Relaxed structures: NbWO4

Films of NbWO4 with (110) faces were cut to different thicknesses. Each has the bulk's composition, and bare surfaces. Indices refer to the conventional cell of the ordered crystal (I41md). On the tetragonal axes of the simpler crystal in which Nb and W aren't told apart, (110) is of the type {100}. The in-plane lattice was held at the bulk's, and all atoms relaxed.

NbWO4 (I41md), relaxed in r2SCAN+rVV10:
{"group": "I4_1md", "cell": {"a": 6.913, "c": 5.709}, "sites": [["Nb", "4a", 0, 0, 0.7647], ["O", "8b", 0, 0.2775, 0.258], ["O", "8b", 0, 0.2962, 0.7464], ["W", "4a", 0, 0, 0.2266]]}

The (110) surface of NbWO4 (I41md), 4.9 Å film, relaxed in r2SCAN:
12
Lattice="5.6697 0.0056 0 -2.7888 4.9364 0 0 0 17.6086" pbc="T T F"
O 0.817 0.692 6.663
O 1.772 3.787 7.034
Nb 1.936 1.969 7.412
O 3.832 1.591 7.511
W 2.71 4.917 8.308
O 0.411 1.874 8.844
O -0.983 4.342 8.765
W 4.104 2.449 9.3
O 2.437 4.059 10.097
Nb 0.542 4.437 10.197
O 3.166 1.318 10.575
O -0.577 3.16 10.946

The (110) surface of NbWO4 (I41md), 4.9 Å film, relaxed in PBEsol:
12
Lattice="5.6555 -0.0005 0 -2.787 4.9211 0 0 0 17.6086" pbc="T T F"
O 0.805 0.692 6.654
O 1.768 3.764 7.035
Nb 1.928 1.951 7.428
O 3.819 1.564 7.527
W 2.705 4.903 8.296
O -0.985 4.347 8.758
O 0.408 1.887 8.851
W 4.099 2.443 9.312
O 2.426 4.025 10.081
Nb 0.534 4.412 10.18
O 3.161 1.304 10.574
O -0.589 3.153 10.955

The (110) surface of NbWO4 (I41md), 4.9 Å film, relaxed in r2SCAN+rVV10:
12
Lattice="5.6605 0.0059 0 -2.784 4.9286 0 0 0 17.6086" pbc="T T F"
O 0.812 0.69 6.665
O 1.762 3.781 7.038
Nb 1.934 1.964 7.415
O 3.832 1.585 7.512
W 2.705 4.912 8.309
O 0.415 1.875 8.848
O -0.977 4.339 8.76
W 4.097 2.447 9.3
O 2.44 4.049 10.097
Nb 0.542 4.429 10.193
O 3.154 1.317 10.571
O -0.58 3.154 10.944

The (110) surface of NbWO4 (I41md), 7.3 Å film, relaxed in r2SCAN:
18
Lattice="5.6697 0.0056 0 -2.7888 4.9364 0 0 0 20.0515" pbc="T T F"
O 2.099 3.745 6.214
O 1.385 0.789 6.683
W 2.806 4.861 7.53
Nb 1.577 2.492 7.657
O -0.229 1.82 8.474
O 1.127 4.321 8.482
O -1.757 4.28 8.992
O 2.709 1.827 9.07
W -1.31 2.613 10.026
Nb -0.04 4.791 10.026
O 4.484 0.792 10.982
O 0.361 3.045 11.06
O 1.764 0.639 11.57
O 3.137 3.169 11.578
Nb -0.049 0.129 12.394
W 1.407 2.366 12.522
O 1.444 4.065 13.369
O 0.784 1.201 13.838

The (110) surface of NbWO4 (I41md), 7.3 Å film, relaxed in PBEsol:
18
Lattice="5.6555 -0.0005 0 -2.787 4.9211 0 0 0 20.0515" pbc="T T F"
O 2.082 3.738 6.226
O 1.382 0.793 6.673
W 2.803 4.845 7.541
Nb 1.56 2.479 7.657
O -0.225 1.799 8.488
O 1.137 4.3 8.505
O -1.739 4.248 8.983
O 2.702 1.814 9.061
W -1.319 2.589 10.026
Nb -0.038 4.786 10.026
O 4.468 0.784 10.99
O 0.332 3.041 11.069
O 1.748 0.648 11.547
O 3.111 3.151 11.563
Nb -0.046 0.119 12.394
W 1.4 2.366 12.51
O 1.443 4.054 13.379
O 0.793 1.193 13.825

The (110) surface of NbWO4 (I41md), 7.3 Å film, relaxed in r2SCAN+rVV10:
18
Lattice="5.6605 0.0059 0 -2.784 4.9286 0 0 0 20.0515" pbc="T T F"
O 2.1 3.737 6.214
O 1.392 0.781 6.692
W 2.801 4.855 7.533
Nb 1.573 2.489 7.66
O -0.234 1.819 8.473
O 1.117 4.319 8.475
O -1.761 4.279 9.003
O 2.697 1.827 9.08
W -1.308 2.608 10.026
Nb -0.038 4.787 10.026
O 4.483 0.786 10.972
O 0.369 3.037 11.049
O 1.769 0.633 11.576
O 3.136 3.16 11.579
Nb -0.047 0.128 12.392
W 1.406 2.362 12.519
O 1.432 4.063 13.359
O 0.779 1.201 13.837

The (110) surface of NbWO4 (I41md), 9.8 Å film, relaxed in r2SCAN:
24
Lattice="5.6697 0.0056 0 -2.7888 4.9364 0 0 0 22.4945" pbc="T T F"
O 2.268 3.64 6.22
O 1.468 0.731 6.68
W 2.911 4.789 7.553
Nb 1.676 2.435 7.669
O -0.137 1.746 8.42
O 1.213 4.27 8.466
O 2.821 1.753 9.046
O -1.633 4.201 8.967
W -1.159 2.522 10
Nb 0.019 4.782 10.073
O 4.582 0.674 10.927
O 0.47 3.045 11.051
O 3.305 3.047 11.443
O 1.747 0.671 11.567
Nb 2.854 4.785 12.421
W 1.676 2.524 12.495
O -0.014 1.75 13.449
O 1.201 4.204 13.528
O -1.622 4.267 14.028
O 2.698 1.749 14.075
Nb -1.158 2.432 14.825
W 0.076 4.787 14.941
O 4.302 0.734 15.815
O -0.567 3.638 16.274

The (110) surface of NbWO4 (I41md), 9.8 Å film, relaxed in PBEsol:
24
Lattice="5.6555 -0.0005 0 -2.787 4.9211 0 0 0 22.4945" pbc="T T F"
O 2.241 3.63 6.238
O 1.454 0.746 6.667
W 2.906 4.774 7.566
Nb 1.659 2.419 7.677
O -0.129 1.722 8.443
O 1.229 4.25 8.507
O 2.821 1.74 9.038
O -1.615 4.174 8.962
W -1.17 2.504 10.007
Nb 0.025 4.774 10.071
O 4.559 0.676 10.948
O 0.444 3.037 11.064
O 3.272 3.037 11.431
O 1.732 0.677 11.547
Nb 2.853 4.774 12.424
W 1.658 2.504 12.488
O -0.007 1.74 13.456
O 1.212 4.173 13.532
O -1.599 4.25 13.988
O 2.699 1.722 14.051
Nb -1.169 2.419 14.818
W 0.078 4.774 14.929
O 4.282 0.745 15.827
O -0.587 3.63 16.256

The (110) surface of NbWO4 (I41md), 9.8 Å film, relaxed in r2SCAN+rVV10:
24
Lattice="5.6605 0.0059 0 -2.784 4.9286 0 0 0 22.4945" pbc="T T F"
O 2.265 3.632 6.226
O 1.478 0.723 6.694
W 2.905 4.783 7.558
Nb 1.671 2.432 7.676
O -0.144 1.746 8.418
O 1.203 4.269 8.465
O -1.638 4.2 8.982
O 2.809 1.755 9.06
W -1.157 2.516 10.002
Nb 0.022 4.777 10.075
O 4.583 0.669 10.92
O 0.479 3.034 11.042
O 3.309 3.037 11.452
O 1.753 0.666 11.575
Nb 2.852 4.779 12.419
W 1.673 2.519 12.492
O -0.022 1.752 13.434
O 1.192 4.203 13.513
O -1.627 4.266 14.03
O 2.686 1.749 14.076
Nb -1.159 2.429 14.818
W 0.075 4.78 14.937
O 4.308 0.726 15.801
O -0.565 3.629 16.269
